Relaxed structures: TaMoN2

In TaMoN2, every Mo atom was replaced by V, Nb or W. Each began in the structure of TaMoN2, and the atoms and the lattice relaxed within its symmetry.

TaMoN2 (P-3m1), relaxed in r2SCAN (VASP):
{"group": "P-3m1", "cell": {"a": 2.886, "c": 17.322}, "sites": [["Mo", "1b", 0, 0, 0.5], ["Mo", "2c", 0, 0, 0.3379], ["N", "2d", "1/3", "2/3", 0.2537], ["N", "2d", "1/3", "2/3", 0.582], ["N", "2d", "1/3", "2/3", 0.9143], ["Ta", "1a", 0, 0, 0], ["Ta", "2c", 0, 0, 0.1708]]}

TaMoN2 (P-3m1), relaxed in PBEsol (VASP):
{"group": "P-3m1", "cell": {"a": 2.868, "c": 17.213}, "sites": [["Mo", "1b", 0, 0, 0.5], ["Mo", "2c", 0, 0, 0.338], ["N", "2d", "1/3", "2/3", 0.2546], ["N", "2d", "1/3", "2/3", 0.5817], ["N", "2d", "1/3", "2/3", 0.9143], ["Ta", "1a", 0, 0, 0], ["Ta", "2c", 0, 0, 0.1709]]}

TaVN2 (P-3m1), relaxed in r2SCAN (VASP):
{"group": "P-3m1", "cell": {"a": 2.85, "c": 16.672}, "sites": [["N", "2d", "1/3", "2/3", 0.2672], ["N", "2d", "1/3", "2/3", 0.5776], ["N", "2d", "1/3", "2/3", 0.911], ["Ta", "1a", 0, 0, 0], ["Ta", "2c", 0, 0, 0.1784], ["V", "1b", 0, 0, 0.5], ["V", "2c", 0, 0, 0.3452]]}

TaVN2 (P-3m1), relaxed in PBEsol (VASP):
{"group": "P-3m1", "cell": {"a": 2.829, "c": 16.611}, "sites": [["N", "2d", "1/3", "2/3", 0.2668], ["N", "2d", "1/3", "2/3", 0.5778], ["N", "2d", "1/3", "2/3", 0.9111], ["Ta", "1a", 0, 0, 0], ["Ta", "2c", 0, 0, 0.1781], ["V", "1b", 0, 0, 0.5], ["V", "2c", 0, 0, 0.3449]]}

TaNbN2 (P-3m1), relaxed in r2SCAN (VASP):
{"group": "P-3m1", "cell": {"a": 2.916, "c": 17.629}, "sites": [["N", "2d", "1/3", "2/3", 0.2486], ["N", "2d", "1/3", "2/3", 0.5832], ["N", "2d", "1/3", "2/3", 0.9165], ["Nb", "1b", 0, 0, 0.5], ["Nb", "2c", 0, 0, 0.334], ["Ta", "1a", 0, 0, 0], ["Ta", "2c", 0, 0, 0.1673]]}

TaNbN2 (P-3m1), relaxed in PBEsol (VASP):
{"group": "P-3m1", "cell": {"a": 2.898, "c": 17.523}, "sites": [["N", "2d", "1/3", "2/3", 0.2492], ["N", "2d", "1/3", "2/3", 0.5832], ["N", "2d", "1/3", "2/3", 0.9165], ["Nb", "1b", 0, 0, 0.5], ["Nb", "2c", 0, 0, 0.334], ["Ta", "1a", 0, 0, 0], ["Ta", "2c", 0, 0, 0.1674]]}

TaWN2 (P-3m1), relaxed in r2SCAN (VASP):
{"group": "P-3m1", "cell": {"a": 2.874, "c": 17.52}, "sites": [["N", "2d", "1/3", "2/3", 0.2538], ["N", "2d", "1/3", "2/3", 0.5822], ["N", "2d", "1/3", "2/3", 0.915], ["Ta", "1a", 0, 0, 0], ["Ta", "2c", 0, 0, 0.169], ["W", "1b", 0, 0, 0.5], ["W", "2c", 0, 0, 0.3359]]}

TaWN2 (P-3m1), relaxed in PBEsol (VASP):
{"group": "P-3m1", "cell": {"a": 2.862, "c": 17.397}, "sites": [["N", "2d", "1/3", "2/3", 0.2541], ["N", "2d", "1/3", "2/3", 0.582], ["N", "2d", "1/3", "2/3", 0.915], ["Ta", "1a", 0, 0, 0], ["Ta", "2c", 0, 0, 0.169], ["W", "1b", 0, 0, 0.5], ["W", "2c", 0, 0, 0.336]]}

TaNbN2 (P-3m1), held on the lattice of TaMoN2, relaxed in r2SCAN (VASP):
{"group": "P-3m1", "cell": {"a": 2.886, "c": 17.322}, "sites": [["N", "2d", "1/3", "2/3", 0.249], ["N", "2d", "1/3", "2/3", 0.5832], ["N", "2d", "1/3", "2/3", 0.9165], ["Nb", "1b", 0, 0, 0.5], ["Nb", "2c", 0, 0, 0.334], ["Ta", "1a", 0, 0, 0], ["Ta", "2c", 0, 0, 0.1673]]}

TaNbN2 (P-3m1), held on the lattice of TaMoN2, relaxed in PBEsol (VASP):
{"group": "P-3m1", "cell": {"a": 2.868, "c": 17.213}, "sites": [["N", "2d", "1/3", "2/3", 0.2495], ["N", "2d", "1/3", "2/3", 0.5832], ["N", "2d", "1/3", "2/3", 0.9165], ["Nb", "1b", 0, 0, 0.5], ["Nb", "2c", 0, 0, 0.3341], ["Ta", "1a", 0, 0, 0], ["Ta", "2c", 0, 0, 0.1674]]}
